Relaxed structures: ZrPdSi

Biaxial strain was applied to ZrPdSi in the (001) plane. Positive strain is tensile. The atoms and the rest of the lattice relaxed, so that the only stress is the imposed one.

ZrPdSi (Pnma), relaxed in r2SCAN+D3(BJ):
{"group": "Pnma", "cell": {"a": 6.598, "b": 3.879, "c": 7.577}, "sites": [["Pd", "4c", 0.143, 0.25, 0.4383], ["Si", "4c", 0.2388, 0.75, 0.6228], ["Zr", "4c", 0.026, 0.25, 0.8195]]}

ZrPdSi (Pnma), relaxed in HSE06:
{"group": "Pnma", "cell": {"a": 6.629, "b": 3.885, "c": 7.594}, "sites": [["Pd", "4c", 0.1428, 0.25, 0.4388], ["Si", "4c", 0.2398, 0.75, 0.6227], ["Zr", "4c", 0.026, 0.25, 0.8189]]}

ZrPdSi (Pnma), relaxed in HISS:
{"group": "Pnma", "cell": {"a": 6.621, "b": 3.877, "c": 7.58}, "sites": [["Pd", "4c", 0.1429, 0.25, 0.4388], ["Si", "4c", 0.2401, 0.75, 0.6228], ["Zr", "4c", 0.0258, 0.25, 0.8187]]}

ZrPdSi (Pnma), +1.5% biaxial strain in the (001) plane, relaxed in r2SCAN:
{"group": "Pnma", "cell": {"a": 6.734, "b": 3.958, "c": 7.535}, "sites": [["Pd", "4c", 0.1428, 0.25, 0.4392], ["Si", "4c", 0.239, 0.75, 0.6219], ["Zr", "4c", 0.0237, 0.25, 0.818]]}

ZrPdSi (Pnma), +1.5% biaxial strain in the (001) plane, relaxed in PBEsol:
{"group": "Pnma", "cell": {"a": 6.675, "b": 3.932, "c": 7.49}, "sites": [["Pd", "4c", 0.1429, 0.25, 0.4398], ["Si", "4c", 0.2384, 0.75, 0.6225], ["Zr", "4c", 0.0241, 0.25, 0.8187]]}

ZrPdSi (Pnma), +1.5% biaxial strain in the (001) plane, relaxed in r2SCAN+D3(BJ):
{"group": "Pnma", "cell": {"a": 6.697, "b": 3.937, "c": 7.501}, "sites": [["Pd", "4c", 0.1429, 0.25, 0.4392], ["Si", "4c", 0.2389, 0.75, 0.6221], ["Zr", "4c", 0.0239, 0.25, 0.8183]]}

ZrPdSi (Pnma), +1.5% biaxial strain in the (001) plane, relaxed in HSE06:
{"group": "Pnma", "cell": {"a": 6.729, "b": 3.942, "c": 7.526}, "sites": [["Pd", "4c", 0.1433, 0.25, 0.4401], ["Si", "4c", 0.2394, 0.75, 0.6223], ["Zr", "4c", 0.024, 0.25, 0.8184]]}

ZrPdSi (Pnma), +1.5% biaxial strain in the (001) plane, relaxed in HISS:
{"group": "Pnma", "cell": {"a": 6.721, "b": 3.936, "c": 7.511}, "sites": [["Pd", "4c", 0.1434, 0.25, 0.4401], ["Si", "4c", 0.2399, 0.75, 0.6223], ["Zr", "4c", 0.0238, 0.25, 0.818]]}

ZrPdSi (Pnma), +3% biaxial strain in the (001) plane, relaxed in r2SCAN:
{"group": "Pnma", "cell": {"a": 6.834, "b": 4.017, "c": 7.463}, "sites": [["Pd", "4c", 0.1429, 0.25, 0.4399], ["Si", "4c", 0.2393, 0.75, 0.6209], ["Zr", "4c", 0.0215, 0.25, 0.8166]]}

ZrPdSi (Pnma), +3% biaxial strain in the (001) plane, relaxed in PBEsol:
{"group": "Pnma", "cell": {"a": 6.774, "b": 3.991, "c": 7.419}, "sites": [["Pd", "4c", 0.1429, 0.25, 0.4405], ["Si", "4c", 0.2382, 0.75, 0.6216], ["Zr", "4c", 0.0218, 0.25, 0.8176]]}

ZrPdSi (Pnma), +3% biaxial strain in the (001) plane, relaxed in r2SCAN+D3(BJ):
{"group": "Pnma", "cell": {"a": 6.796, "b": 3.995, "c": 7.43}, "sites": [["Pd", "4c", 0.143, 0.25, 0.4399], ["Si", "4c", 0.239, 0.75, 0.6212], ["Zr", "4c", 0.0216, 0.25, 0.8171]]}

ZrPdSi (Pnma), +3% biaxial strain in the (001) plane, relaxed in HISS:
{"group": "Pnma", "cell": {"a": 6.821, "b": 3.994, "c": 7.436}, "sites": [["Pd", "4c", 0.1431, 0.25, 0.4405], ["Si", "4c", 0.2411, 0.75, 0.6212], ["Zr", "4c", 0.0215, 0.25, 0.8158]]}

ZrPdSi (Pnma), +4.5% biaxial strain in the (001) plane, relaxed in r2SCAN:
{"group": "Pnma", "cell": {"a": 6.934, "b": 4.075, "c": 7.394}, "sites": [["Pd", "4c", 0.143, 0.25, 0.4404], ["Si", "4c", 0.2396, 0.75, 0.6197], ["Zr", "4c", 0.0192, 0.25, 0.8152]]}

ZrPdSi (Pnma), +4.5% biaxial strain in the (001) plane, relaxed in PBEsol:
{"group": "Pnma", "cell": {"a": 6.873, "b": 4.049, "c": 7.351}, "sites": [["Pd", "4c", 0.143, 0.25, 0.4411], ["Si", "4c", 0.2381, 0.75, 0.6205], ["Zr", "4c", 0.0193, 0.25, 0.8164]]}

ZrPdSi (Pnma), +4.5% biaxial strain in the (001) plane, relaxed in r2SCAN+D3(BJ):
{"group": "Pnma", "cell": {"a": 6.895, "b": 4.054, "c": 7.361}, "sites": [["Pd", "4c", 0.1431, 0.25, 0.4404], ["Si", "4c", 0.2392, 0.75, 0.62], ["Zr", "4c", 0.0193, 0.25, 0.8157]]}

ZrPdSi (Pnma), +4.5% biaxial strain in the (001) plane, relaxed in HSE06:
{"group": "Pnma", "cell": {"a": 6.928, "b": 4.059, "c": 7.383}, "sites": [["Pd", "4c", 0.1434, 0.25, 0.4413], ["Si", "4c", 0.2409, 0.75, 0.6201], ["Zr", "4c", 0.0194, 0.25, 0.8148]]}

ZrPdSi (Pnma), +4.5% biaxial strain in the (001) plane, relaxed in HISS:
{"group": "Pnma", "cell": {"a": 6.92, "b": 4.052, "c": 7.371}, "sites": [["Pd", "4c", 0.1436, 0.25, 0.4412], ["Si", "4c", 0.2414, 0.75, 0.6201], ["Zr", "4c", 0.0193, 0.25, 0.8145]]}

ZrPdSi (Pnma), +4.5% biaxial strain in the (001) plane, other dimensions held, relaxed in r2SCAN:
{"group": "Pnma", "cell": {"a": 6.934, "b": 4.075, "c": 7.611}, "sites": [["Pd", "4c", 0.1425, 0.25, 0.4398], ["Si", "4c", 0.2404, 0.75, 0.6205], ["Zr", "4c", 0.0221, 0.25, 0.8155]]}

ZrPdSi (Pnma), +4.5% biaxial strain in the (001) plane, other dimensions held, relaxed in PBEsol:
{"group": "Pnma", "cell": {"a": 6.873, "b": 4.049, "c": 7.566}, "sites": [["Pd", "4c", 0.1427, 0.25, 0.4406], ["Si", "4c", 0.2389, 0.75, 0.6212], ["Zr", "4c", 0.0222, 0.25, 0.8167]]}

ZrPdSi (Pnma), +4.5% biaxial strain in the (001) plane, other dimensions held, relaxed in r2SCAN+D3(BJ):
{"group": "Pnma", "cell": {"a": 6.895, "b": 4.054, "c": 7.577}, "sites": [["Pd", "4c", 0.1427, 0.25, 0.4398], ["Si", "4c", 0.24, 0.75, 0.6207], ["Zr", "4c", 0.0221, 0.25, 0.816]]}

ZrPdSi (Pnma), +4.5% biaxial strain in the (001) plane, other dimensions held, relaxed in HSE06:
{"group": "Pnma", "cell": {"a": 6.928, "b": 4.059, "c": 7.595}, "sites": [["Pd", "4c", 0.1428, 0.25, 0.4405], ["Si", "4c", 0.2417, 0.75, 0.6209], ["Zr", "4c", 0.0222, 0.25, 0.8151]]}

ZrPdSi (Pnma), +4.5% biaxial strain in the (001) plane, other dimensions held, relaxed in HISS:
{"group": "Pnma", "cell": {"a": 6.92, "b": 4.052, "c": 7.58}, "sites": [["Pd", "4c", 0.1431, 0.25, 0.4404], ["Si", "4c", 0.2422, 0.75, 0.6209], ["Zr", "4c", 0.0221, 0.25, 0.8148]]}
